Crystal record: Mg4Cu4AsP3 (I4mm)

Mg4Cu4AsP3 was built from MgCuAs (P4/nmm) by replacing 75% of the As by P in an ordered pattern.

Method
Structure relaxed by r2SCAN in our DFT code. Relaxed separately: the hybrid HSE06 (our DFT code) and PBEsol (our DFT code).

Computing times, on virtual CPUs of a shared AMD EPYC server
Method | k-points | One run
r2SCAN (our DFT code) | 6×6×6 | 84 s on 1 CPU
PBEsol (our DFT code) | 6×6×6 | 45 s on 1 CPU
r2SCAN (our DFT code, second run) | 6×6×6 | 44 s on 1 CPU
rMS-RPBEl (VASP) | 6×6×6 | not given
HSE06 (our DFT code) | 3×3×3 | 85 s on 1 CPU
One run is the wall time to compute the 12-atom cell from scratch, at fixed geometry with those k-points, plus any analysis of its bands, orbitals and charges, which differs between methods. Semilocal runs correct the energies, forces and stresses of HSE06 (our DFT code) for a coarse k-mesh, and a single run's time leaves them out.

The formation energy's elemental references include orthorhombic P. The HSE06 k-mesh is coarse, which can put its gap about 0.05 eV off.

Structure
The crystal is tetragonal (I4mm). Its primitive cell in POSCAR format:
Mg4Cu4AsP3
1.0
-3.861 3.861 0
-3.861 -3.861 0
3.861 0 6.1699
Mg Cu P As
4 4 3 1
Direct
0.9155 0.9155 0.3309
0.4123 0.4123 0.3246
0.5834 0.0834 0.6668
0.0834 0.5834 0.6668
0.0084 0.0084 0.0056
0.4971 0.4971 0.0056
0.0084 0.4971 0.0056
0.4971 0.0084 0.0056
0.1258 0.1258 0.7516
0.3727 0.8727 0.2454
0.8727 0.3727 0.2454
0.6232 0.6232 0.7464

Properties
Band gap (eV): r2SCAN gives 0.32, HSE06 gives 0.49, PBEsol gives 0.00
Formation energy (eV/atom): r2SCAN gives −0.473, HSE06 gives −0.503, PBEsol gives −0.426
Volume per atom (Å³): r2SCAN gives 15.33, HSE06 gives 15.51, PBEsol gives 15.15
Bulk modulus (GPa): PBEsol gives 95
Harmonic-mean electron mass (m_e): r2SCAN gives 0.719, HSE06 gives 0.424

In r2SCAN the gap is indirect; the valence edge is mainly P p and Cu d; the conduction edge is mainly Mg s.

Stability
At 0 K, r2SCAN finds no imaginary vibration at the zone centre. Its r2SCAN energy of mixing from MgCuAs and MgCuP in the P4/nmm structure is +4 meV/atom.